Relaxed structures: Sn3Pb3S2Te4

A uniaxial stress strained Sn3Pb3S2Te4 along [100]. Positive strain is tensile. Indices refer to the conventional cell of the ordered crystal (Pm). The atoms and the rest of the lattice relaxed, so that the only stress is the imposed one.

Sn3Pb3S2Te4 (Pm), relaxed in HSE06 (VASP):
{"group": "Pm", "cell": {"a": 7.671, "b": 4.413, "c": 11.053, "beta": 90.38}, "sites": [["Pb", "1b", 0.2094, 0.5, 0.6801], ["Pb", "1b", 0.4975, 0.5, 0.9916], ["Pb", "1b", 0.8222, 0.5, 0.3534], ["S", "1a", 0.3736, 0, 0.8177], ["S", "1b", 0.4991, 0.5, 0.4877], ["Sn", "1a", 0.0163, 0, 0.0179], ["Sn", "1a", 0.3609, 0, 0.3643], ["Sn", "1a", 0.6597, 0, 0.6803], ["Te", "1a", 0.0253, 0, 0.5037], ["Te", "1a", 0.6842, 0, 0.1529], ["Te", "1b", 0.1751, 0.5, 0.1724], ["Te", "1b", 0.8448, 0.5, 0.82]]}

Sn3Pb3S2Te4 (Pm), relaxed in r2SCAN (VASP):
{"group": "Pm", "cell": {"a": 7.676, "b": 4.426, "c": 11.141, "beta": 90.5}, "sites": [["Pb", "1b", 0.2098, 0.5, 0.681], ["Pb", "1b", 0.4968, 0.5, 0.9925], ["Pb", "1b", 0.8209, 0.5, 0.3545], ["S", "1a", 0.3738, 0, 0.817], ["S", "1b", 0.4988, 0.5, 0.4861], ["Sn", "1a", 0.0163, 0, 0.0187], ["Sn", "1a", 0.3604, 0, 0.3645], ["Sn", "1a", 0.6602, 0, 0.6813], ["Te", "1a", 0.0255, 0, 0.5032], ["Te", "1a", 0.6841, 0, 0.1523], ["Te", "1b", 0.1759, 0.5, 0.1716], ["Te", "1b", 0.8456, 0.5, 0.8195]]}

Sn3Pb3S2Te4 (Pm), relaxed in N12 (VASP):
{"group": "Pm", "cell": {"a": 7.621, "b": 4.387, "c": 11.063, "beta": 90.47}, "sites": [["Pb", "1b", 0.21, 0.5, 0.6815], ["Pb", "1b", 0.4968, 0.5, 0.9928], ["Pb", "1b", 0.8205, 0.5, 0.355], ["S", "1a", 0.3735, 0, 0.8164], ["S", "1b", 0.4995, 0.5, 0.486], ["Sn", "1a", 0.0161, 0, 0.0187], ["Sn", "1a", 0.3609, 0, 0.3651], ["Sn", "1a", 0.6597, 0, 0.6814], ["Te", "1a", 0.0248, 0, 0.5027], ["Te", "1a", 0.6836, 0, 0.1519], ["Te", "1b", 0.1761, 0.5, 0.1714], ["Te", "1b", 0.8464, 0.5, 0.8191]]}

Sn3Pb3S2Te4 (Pm), -1% uniaxial strain along [100], relaxed in HSE06 (VASP):
{"group": "Pm", "cell": {"a": 7.591, "b": 4.422, "c": 11.115, "beta": 90.69}, "sites": [["Pb", "1b", 0.2099, 0.5, 0.6806], ["Pb", "1b", 0.4974, 0.5, 0.992], ["Pb", "1b", 0.8223, 0.5, 0.3532], ["S", "1a", 0.3716, 0, 0.8169], ["S", "1b", 0.5001, 0.5, 0.4878], ["Sn", "1a", 0.0176, 0, 0.0182], ["Sn", "1a", 0.3609, 0, 0.365], ["Sn", "1a", 0.6596, 0, 0.6805], ["Te", "1a", 0.0235, 0, 0.5032], ["Te", "1a", 0.6833, 0, 0.1516], ["Te", "1b", 0.1761, 0.5, 0.1728], ["Te", "1b", 0.8457, 0.5, 0.8202]]}

Sn3Pb3S2Te4 (Pm), -1% uniaxial strain along [100], relaxed in PBEsol (VASP):
{"group": "Pm", "cell": {"a": 7.491, "b": 4.388, "c": 10.822, "beta": 90.6}, "sites": [["Pb", "1b", 0.2101, 0.5, 0.6788], ["Pb", "1b", 0.4952, 0.5, 0.9878], ["Pb", "1b", 0.8247, 0.5, 0.348], ["S", "1a", 0.3609, 0, 0.8253], ["S", "1b", 0.5082, 0.5, 0.4975], ["Sn", "1a", 0.0228, 0, 0.0079], ["Sn", "1a", 0.3616, 0, 0.3604], ["Sn", "1a", 0.6547, 0, 0.6716], ["Te", "1a", 0.0189, 0, 0.5086], ["Te", "1a", 0.683, 0, 0.1535], ["Te", "1b", 0.1806, 0.5, 0.1794], ["Te", "1b", 0.8473, 0.5, 0.8231]]}

Sn3Pb3S2Te4 (Pm), -1% uniaxial strain along [100], relaxed in r2SCAN (VASP):
{"group": "Pm", "cell": {"a": 7.598, "b": 4.435, "c": 11.208, "beta": 90.81}, "sites": [["Pb", "1b", 0.2104, 0.5, 0.6813], ["Pb", "1b", 0.4966, 0.5, 0.9927], ["Pb", "1b", 0.8211, 0.5, 0.354], ["S", "1a", 0.3721, 0, 0.8162], ["S", "1b", 0.4997, 0.5, 0.4862], ["Sn", "1a", 0.0175, 0, 0.0191], ["Sn", "1a", 0.3604, 0, 0.3653], ["Sn", "1a", 0.6602, 0, 0.6815], ["Te", "1a", 0.0237, 0, 0.5028], ["Te", "1a", 0.6831, 0, 0.1511], ["Te", "1b", 0.1767, 0.5, 0.1721], ["Te", "1b", 0.8465, 0.5, 0.8196]]}

Sn3Pb3S2Te4 (Pm), -1% uniaxial strain along [100], relaxed in N12 (VASP):
{"group": "Pm", "cell": {"a": 7.544, "b": 4.396, "c": 11.126, "beta": 90.75}, "sites": [["Pb", "1b", 0.2107, 0.5, 0.682], ["Pb", "1b", 0.4971, 0.5, 0.9932], ["Pb", "1b", 0.8211, 0.5, 0.3547], ["S", "1a", 0.3717, 0, 0.8157], ["S", "1b", 0.5, 0.5, 0.4859], ["Sn", "1a", 0.0176, 0, 0.0189], ["Sn", "1a", 0.3609, 0, 0.3657], ["Sn", "1a", 0.6596, 0, 0.6816], ["Te", "1a", 0.0231, 0, 0.5025], ["Te", "1a", 0.6828, 0, 0.1508], ["Te", "1b", 0.1765, 0.5, 0.1719], ["Te", "1b", 0.8468, 0.5, 0.8191]]}

Sn3Pb3S2Te4 (Pm), -0.5% uniaxial strain along [100], relaxed in HSE06 (VASP):
{"group": "Pm", "cell": {"a": 7.629, "b": 4.418, "c": 11.089, "beta": 90.55}, "sites": [["Pb", "1b", 0.2096, 0.5, 0.6804], ["Pb", "1b", 0.4974, 0.5, 0.9918], ["Pb", "1b", 0.8221, 0.5, 0.3533], ["S", "1a", 0.3725, 0, 0.8173], ["S", "1b", 0.4997, 0.5, 0.4877], ["Sn", "1a", 0.017, 0, 0.0181], ["Sn", "1a", 0.3609, 0, 0.3647], ["Sn", "1a", 0.6596, 0, 0.6804], ["Te", "1a", 0.0243, 0, 0.5034], ["Te", "1a", 0.6837, 0, 0.1523], ["Te", "1b", 0.1757, 0.5, 0.1726], ["Te", "1b", 0.8453, 0.5, 0.8201]]}

Sn3Pb3S2Te4 (Pm), -0.5% uniaxial strain along [100], relaxed in PBEsol (VASP):
{"group": "Pm", "cell": {"a": 7.529, "b": 4.383, "c": 10.798, "beta": 90.45}, "sites": [["Pb", "1b", 0.2099, 0.5, 0.6789], ["Pb", "1b", 0.4953, 0.5, 0.988], ["Pb", "1b", 0.8247, 0.5, 0.3483], ["S", "1a", 0.3617, 0, 0.8253], ["S", "1b", 0.5079, 0.5, 0.4974], ["Sn", "1a", 0.0221, 0, 0.0078], ["Sn", "1a", 0.3614, 0, 0.3601], ["Sn", "1a", 0.6547, 0, 0.6715], ["Te", "1a", 0.0196, 0, 0.5086], ["Te", "1a", 0.6833, 0, 0.1539], ["Te", "1b", 0.1803, 0.5, 0.1791], ["Te", "1b", 0.847, 0.5, 0.823]]}

Sn3Pb3S2Te4 (Pm), -0.5% uniaxial strain along [100], relaxed in r2SCAN (VASP):
{"group": "Pm", "cell": {"a": 7.636, "b": 4.429, "c": 11.18, "beta": 90.66}, "sites": [["Pb", "1b", 0.2101, 0.5, 0.6813], ["Pb", "1b", 0.4968, 0.5, 0.9926], ["Pb", "1b", 0.821, 0.5, 0.3543], ["S", "1a", 0.373, 0, 0.8166], ["S", "1b", 0.4993, 0.5, 0.486], ["Sn", "1a", 0.0169, 0, 0.0189], ["Sn", "1a", 0.3603, 0, 0.3649], ["Sn", "1a", 0.6601, 0, 0.6814], ["Te", "1a", 0.0246, 0, 0.503], ["Te", "1a", 0.6836, 0, 0.1517], ["Te", "1b", 0.1764, 0.5, 0.1718], ["Te", "1b", 0.8461, 0.5, 0.8195]]}

Sn3Pb3S2Te4 (Pm), -0.5% uniaxial strain along [100], relaxed in N12 (VASP):
{"group": "Pm", "cell": {"a": 7.582, "b": 4.391, "c": 11.097, "beta": 90.6}, "sites": [["Pb", "1b", 0.2104, 0.5, 0.6819], ["Pb", "1b", 0.497, 0.5, 0.9933], ["Pb", "1b", 0.8208, 0.5, 0.355], ["S", "1a", 0.3726, 0, 0.8162], ["S", "1b", 0.4995, 0.5, 0.4857], ["Sn", "1a", 0.017, 0, 0.0187], ["Sn", "1a", 0.3609, 0, 0.3652], ["Sn", "1a", 0.6597, 0, 0.6815], ["Te", "1a", 0.024, 0, 0.5026], ["Te", "1a", 0.6834, 0, 0.1514], ["Te", "1b", 0.1761, 0.5, 0.1715], ["Te", "1b", 0.8465, 0.5, 0.819]]}

Sn3Pb3S2Te4 (Pm), +0.5% uniaxial strain along [100], relaxed in HSE06 (VASP):
{"group": "Pm", "cell": {"a": 7.706, "b": 4.411, "c": 11.025, "beta": 90.28}, "sites": [["Pb", "1b", 0.2091, 0.5, 0.6799], ["Pb", "1b", 0.4974, 0.5, 0.9913], ["Pb", "1b", 0.822, 0.5, 0.3534], ["S", "1a", 0.3746, 0, 0.818], ["S", "1b", 0.4987, 0.5, 0.4877], ["Sn", "1a", 0.0157, 0, 0.0179], ["Sn", "1a", 0.3608, 0, 0.3641], ["Sn", "1a", 0.6596, 0, 0.6802], ["Te", "1a", 0.0262, 0, 0.5038], ["Te", "1a", 0.6847, 0, 0.1534], ["Te", "1b", 0.1749, 0.5, 0.1722], ["Te", "1b", 0.8444, 0.5, 0.82]]}

Sn3Pb3S2Te4 (Pm), +0.5% uniaxial strain along [100], relaxed in PBEsol (VASP):
{"group": "Pm", "cell": {"a": 7.605, "b": 4.373, "c": 10.754, "beta": 90.16}, "sites": [["Pb", "1b", 0.2091, 0.5, 0.6789], ["Pb", "1b", 0.4955, 0.5, 0.9879], ["Pb", "1b", 0.8247, 0.5, 0.3488], ["S", "1a", 0.3637, 0, 0.825], ["S", "1b", 0.5075, 0.5, 0.4974], ["Sn", "1a", 0.0205, 0, 0.008], ["Sn", "1a", 0.361, 0, 0.36], ["Sn", "1a", 0.6545, 0, 0.6715], ["Te", "1a", 0.0209, 0, 0.5086], ["Te", "1a", 0.6838, 0, 0.1545], ["Te", "1b", 0.18, 0.5, 0.1786], ["Te", "1b", 0.8466, 0.5, 0.8228]]}

Sn3Pb3S2Te4 (Pm), +0.5% uniaxial strain along [100], relaxed in r2SCAN (VASP):
{"group": "Pm", "cell": {"a": 7.712, "b": 4.422, "c": 11.114, "beta": 90.38}, "sites": [["Pb", "1b", 0.2094, 0.5, 0.6809], ["Pb", "1b", 0.4968, 0.5, 0.9922], ["Pb", "1b", 0.8206, 0.5, 0.3546], ["S", "1a", 0.375, 0, 0.8173], ["S", "1b", 0.4984, 0.5, 0.486], ["Sn", "1a", 0.0156, 0, 0.0185], ["Sn", "1a", 0.3602, 0, 0.3642], ["Sn", "1a", 0.66, 0, 0.6812], ["Te", "1a", 0.0265, 0, 0.5034], ["Te", "1a", 0.6846, 0, 0.1529], ["Te", "1b", 0.1757, 0.5, 0.1713], ["Te", "1b", 0.8452, 0.5, 0.8194]]}

Sn3Pb3S2Te4 (Pm), +0.5% uniaxial strain along [100], relaxed in N12 (VASP):
{"group": "Pm", "cell": {"a": 7.658, "b": 4.383, "c": 11.031, "beta": 90.35}, "sites": [["Pb", "1b", 0.2095, 0.5, 0.6812], ["Pb", "1b", 0.4967, 0.5, 0.9925], ["Pb", "1b", 0.8202, 0.5, 0.355], ["S", "1a", 0.3743, 0, 0.8167], ["S", "1b", 0.4994, 0.5, 0.486], ["Sn", "1a", 0.0155, 0, 0.0186], ["Sn", "1a", 0.361, 0, 0.3648], ["Sn", "1a", 0.6597, 0, 0.6814], ["Te", "1a", 0.0258, 0, 0.5028], ["Te", "1a", 0.6841, 0, 0.1525], ["Te", "1b", 0.1759, 0.5, 0.1713], ["Te", "1b", 0.8461, 0.5, 0.8191]]}

Sn3Pb3S2Te4 (Pm), +1% uniaxial strain along [100], relaxed in HSE06 (VASP):
{"group": "Pm", "cell": {"a": 7.744, "b": 4.408, "c": 10.992, "beta": 90.15}, "sites": [["Pb", "1b", 0.2086, 0.5, 0.6795], ["Pb", "1b", 0.4973, 0.5, 0.9908], ["Pb", "1b", 0.8216, 0.5, 0.3534], ["S", "1a", 0.3757, 0, 0.8185], ["S", "1b", 0.4983, 0.5, 0.4878], ["Sn", "1a", 0.0151, 0, 0.0178], ["Sn", "1a", 0.3608, 0, 0.364], ["Sn", "1a", 0.6596, 0, 0.6801], ["Te", "1a", 0.0272, 0, 0.504], ["Te", "1a", 0.6853, 0, 0.154], ["Te", "1b", 0.1746, 0.5, 0.172], ["Te", "1b", 0.844, 0.5, 0.82]]}

Sn3Pb3S2Te4 (Pm), +1% uniaxial strain along [100], relaxed in PBEsol (VASP):
{"group": "Pm", "cell": {"a": 7.642, "b": 4.371, "c": 10.728, "beta": 90.05}, "sites": [["Pb", "1b", 0.2088, 0.5, 0.679], ["Pb", "1b", 0.4955, 0.5, 0.9881], ["Pb", "1b", 0.8246, 0.5, 0.3493], ["S", "1a", 0.3649, 0, 0.8249], ["S", "1b", 0.5072, 0.5, 0.4974], ["Sn", "1a", 0.0197, 0, 0.0078], ["Sn", "1a", 0.3608, 0, 0.3597], ["Sn", "1a", 0.6542, 0, 0.6714], ["Te", "1a", 0.0218, 0, 0.5085], ["Te", "1a", 0.6844, 0, 0.1549], ["Te", "1b", 0.1797, 0.5, 0.1783], ["Te", "1b", 0.8463, 0.5, 0.8227]]}

Sn3Pb3S2Te4 (Pm), +1% uniaxial strain along [100], relaxed in r2SCAN (VASP):
{"group": "Pm", "cell": {"a": 7.751, "b": 4.419, "c": 11.08, "beta": 90.26}, "sites": [["Pb", "1b", 0.2088, 0.5, 0.6806], ["Pb", "1b", 0.4967, 0.5, 0.9918], ["Pb", "1b", 0.8202, 0.5, 0.3546], ["S", "1a", 0.376, 0, 0.8177], ["S", "1b", 0.4981, 0.5, 0.4861], ["Sn", "1a", 0.0149, 0, 0.0185], ["Sn", "1a", 0.3603, 0, 0.364], ["Sn", "1a", 0.66, 0, 0.6811], ["Te", "1a", 0.0275, 0, 0.5035], ["Te", "1a", 0.6851, 0, 0.1536], ["Te", "1b", 0.1756, 0.5, 0.1711], ["Te", "1b", 0.8448, 0.5, 0.8194]]}

Sn3Pb3S2Te4 (Pm), +1% uniaxial strain along [100], relaxed in N12 (VASP):
{"group": "Pm", "cell": {"a": 7.696, "b": 4.38, "c": 10.996, "beta": 90.24}, "sites": [["Pb", "1b", 0.2087, 0.5, 0.6808], ["Pb", "1b", 0.4963, 0.5, 0.9921], ["Pb", "1b", 0.8196, 0.5, 0.355], ["S", "1a", 0.3753, 0, 0.8171], ["S", "1b", 0.4992, 0.5, 0.4861], ["Sn", "1a", 0.0149, 0, 0.0187], ["Sn", "1a", 0.361, 0, 0.3646], ["Sn", "1a", 0.6596, 0, 0.6814], ["Te", "1a", 0.0269, 0, 0.5029], ["Te", "1a", 0.6846, 0, 0.153], ["Te", "1b", 0.1759, 0.5, 0.1711], ["Te", "1b", 0.8459, 0.5, 0.8192]]}

Sn3Pb3S2Te4 (Pm), +1% uniaxial strain along [100], other dimensions held, relaxed in HSE06 (VASP):
{"group": "Pm", "cell": {"a": 7.744, "b": 4.415, "c": 11.052, "beta": 90.39}, "sites": [["Pb", "1b", 0.2078, 0.5, 0.6799], ["Pb", "1b", 0.497, 0.5, 0.9913], ["Pb", "1b", 0.8201, 0.5, 0.3541], ["S", "1a", 0.3764, 0, 0.8176], ["S", "1b", 0.4991, 0.5, 0.4869], ["Sn", "1a", 0.0143, 0, 0.0188], ["Sn", "1a", 0.3604, 0, 0.3643], ["Sn", "1a", 0.6595, 0, 0.6808], ["Te", "1a", 0.0276, 0, 0.5033], ["Te", "1a", 0.6852, 0, 0.1537], ["Te", "1b", 0.1756, 0.5, 0.1713], ["Te", "1b", 0.8449, 0.5, 0.8198]]}

Sn3Pb3S2Te4 (Pm), +1% uniaxial strain along [100], other dimensions held, relaxed in PBEsol (VASP):
{"group": "Pm", "cell": {"a": 7.642, "b": 4.379, "c": 10.773, "beta": 90.33}, "sites": [["Pb", "1b", 0.2085, 0.5, 0.6792], ["Pb", "1b", 0.4952, 0.5, 0.9881], ["Pb", "1b", 0.8239, 0.5, 0.3497], ["S", "1a", 0.3665, 0, 0.8236], ["S", "1b", 0.5073, 0.5, 0.4968], ["Sn", "1a", 0.0183, 0, 0.0092], ["Sn", "1a", 0.3606, 0, 0.3604], ["Sn", "1a", 0.6545, 0, 0.672], ["Te", "1a", 0.0224, 0, 0.5078], ["Te", "1a", 0.6841, 0, 0.1546], ["Te", "1b", 0.1799, 0.5, 0.1779], ["Te", "1b", 0.8467, 0.5, 0.8226]]}

Sn3Pb3S2Te4 (Pm), +1% uniaxial strain along [100], other dimensions held, relaxed in r2SCAN (VASP):
{"group": "Pm", "cell": {"a": 7.751, "b": 4.426, "c": 11.143, "beta": 90.55}, "sites": [["Pb", "1b", 0.208, 0.5, 0.6813], ["Pb", "1b", 0.4965, 0.5, 0.9928], ["Pb", "1b", 0.8187, 0.5, 0.3557], ["S", "1a", 0.3767, 0, 0.8168], ["S", "1b", 0.4986, 0.5, 0.4853], ["Sn", "1a", 0.0146, 0, 0.0191], ["Sn", "1a", 0.36, 0, 0.3641], ["Sn", "1a", 0.6598, 0, 0.6817], ["Te", "1a", 0.0281, 0, 0.5027], ["Te", "1a", 0.6855, 0, 0.1531], ["Te", "1b", 0.1763, 0.5, 0.1703], ["Te", "1b", 0.8454, 0.5, 0.8192]]}

Sn3Pb3S2Te4 (Pm), +1% uniaxial strain along [100], other dimensions held, relaxed in N12 (VASP):
{"group": "Pm", "cell": {"a": 7.696, "b": 4.387, "c": 11.066, "beta": 90.46}, "sites": [["Pb", "1b", 0.2078, 0.5, 0.6817], ["Pb", "1b", 0.4962, 0.5, 0.9931], ["Pb", "1b", 0.8181, 0.5, 0.3561], ["S", "1a", 0.3759, 0, 0.8163], ["S", "1b", 0.4995, 0.5, 0.4849], ["Sn", "1a", 0.0146, 0, 0.0193], ["Sn", "1a", 0.3608, 0, 0.3646], ["Sn", "1a", 0.6595, 0, 0.6822], ["Te", "1a", 0.0274, 0, 0.5021], ["Te", "1a", 0.685, 0, 0.1526], ["Te", "1b", 0.1767, 0.5, 0.1701], ["Te", "1b", 0.8464, 0.5, 0.8189]]}
